Relaxed structures: WMoTe2SSe

One point defect at a time was put into WMoTe2SSe: Se-on-S antisite (site 1 of 2); Mo-on-W antisite (site 2 of 2). The perfect cell has 24 atoms. Its lattice was held, and the atoms relaxed.

A neutral Se-on-S antisite (site 1 of 2) in WMoTe2SSe (P1), 24-atom cell, relaxed in r2SCAN+D3(BJ) (VASP):
24
Lattice="3.3787 -5.8175 -0.0003 3.3787 5.8175 0.0004 -1.6893 -2.9088 13.7838" pbc="T T T"
Te 1.688 0.989 1.619
Te 5.071 0.99 1.619
Se 3.379 3.885 1.926
S 3.379 -1.935 2.084
W 3.38 -3.862 3.53
W 1.714 -0.946 3.525
W 5.043 -0.945 3.525
W 3.379 1.926 3.529
S 1.693 -4.84 4.974
S 1.687 0.977 4.975
Te -0.001 -1.922 5.404
Te 3.379 -1.924 5.449
Se 3.379 -3.898 8.56
Se 1.688 -0.977 8.573
Se 5.068 -0.977 8.572
Se 3.378 1.92 8.559
Mo 1.689 -4.852 10.185
Mo -0.001 -1.957 10.187
Mo 3.379 -1.956 10.186
Mo 1.689 0.966 10.187
Te 1.689 -6.794 12.051
Te 0.001 -3.898 12.068
Te 3.377 -3.897 12.067
Te 1.689 -0.978 12.051

A neutral Se-on-S antisite (site 1 of 2) in WMoTe2SSe (P1), 24-atom cell, relaxed in rev-vdW-DF2 (VASP):
24
Lattice="3.3804 -5.8191 -0.0006 3.38 5.8188 0.0008 -1.6896 -2.9085 13.7816" pbc="T T T"
Te 1.689 0.989 1.596
Te 5.073 0.99 1.597
Se 3.38 3.883 1.9
S 3.381 -1.938 2.062
W 3.381 -3.865 3.529
W 1.715 -0.948 3.52
W 5.046 -0.948 3.521
W 3.381 1.925 3.53
S 1.694 -4.844 4.99
S 1.688 0.975 4.991
Te 0 -1.922 5.422
Te 3.38 -1.925 5.465
Se 3.381 -3.897 8.54
Se 3.38 1.922 8.54
Se 1.689 -0.974 8.556
Se 5.071 -0.975 8.555
Mo 1.69 -4.849 10.185
Mo 0 -1.956 10.188
Mo 3.381 -1.956 10.187
Mo 1.69 0.97 10.188
Te 1.69 -6.793 12.071
Te 0.001 -3.897 12.09
Te 3.379 -3.897 12.089
Te 1.69 -0.976 12.071

A neutral Mo-on-W antisite (site 2 of 2) in WMoTe2SSe (P1), 24-atom cell, relaxed in r2SCAN+D3(BJ) (VASP):
24
Lattice="3.3787 -5.8175 -0.0003 3.3787 5.8175 0.0004 -1.6893 -2.9088 13.7838" pbc="T T T"
Te 1.689 0.995 1.611
Te 5.069 0.983 1.608
S 3.371 -1.935 2.071
S 3.388 3.882 2.071
W 3.372 -3.857 3.515
W 1.689 -0.963 3.508
Mo 5.069 -0.959 3.512
W 3.387 1.96 3.516
S 1.69 0.978 4.947
S 1.69 -4.835 4.952
Te -0.002 -1.916 5.426
Te 3.382 -1.916 5.426
Se 3.378 -3.899 8.558
Se 1.689 -0.979 8.573
Se 5.067 -0.979 8.573
Se 3.378 1.918 8.558
Mo 1.689 -4.853 10.185
Mo -0.001 -1.959 10.187
Mo 3.378 -1.959 10.187
Mo 1.689 0.964 10.185
Te 1.689 -6.796 12.051
Te -0.001 -3.9 12.068
Te 3.378 -3.901 12.068
Te 1.689 -0.978 12.051

A neutral Mo-on-W antisite (site 2 of 2) in WMoTe2SSe (P1), 24-atom cell, relaxed in rev-vdW-DF2 (VASP):
24
Lattice="3.3804 -5.8191 -0.0006 3.38 5.8188 0.0008 -1.6896 -2.9085 13.7816" pbc="T T T"
Te 1.691 0.993 1.589
Te 5.071 0.982 1.587
S 3.375 -1.937 2.05
S 3.387 3.882 2.051
W 3.374 -3.86 3.515
W 1.691 -0.964 3.503
Mo 5.071 -0.959 3.506
W 3.388 1.958 3.516
S 1.691 -4.839 4.968
S 1.691 0.976 4.964
Te -0.003 -1.916 5.441
Te 3.385 -1.915 5.441
Se 3.38 -3.899 8.538
Se 3.38 1.92 8.539
Se 1.69 -0.977 8.556
Se 5.07 -0.977 8.556
Mo 1.69 -4.851 10.185
Mo 0 -1.959 10.187
Mo 3.38 -1.959 10.187
Mo 1.69 0.968 10.185
Te 1.69 -6.795 12.069
Te 0 -3.9 12.09
Te 3.38 -3.9 12.089
Te 1.69 -0.976 12.07
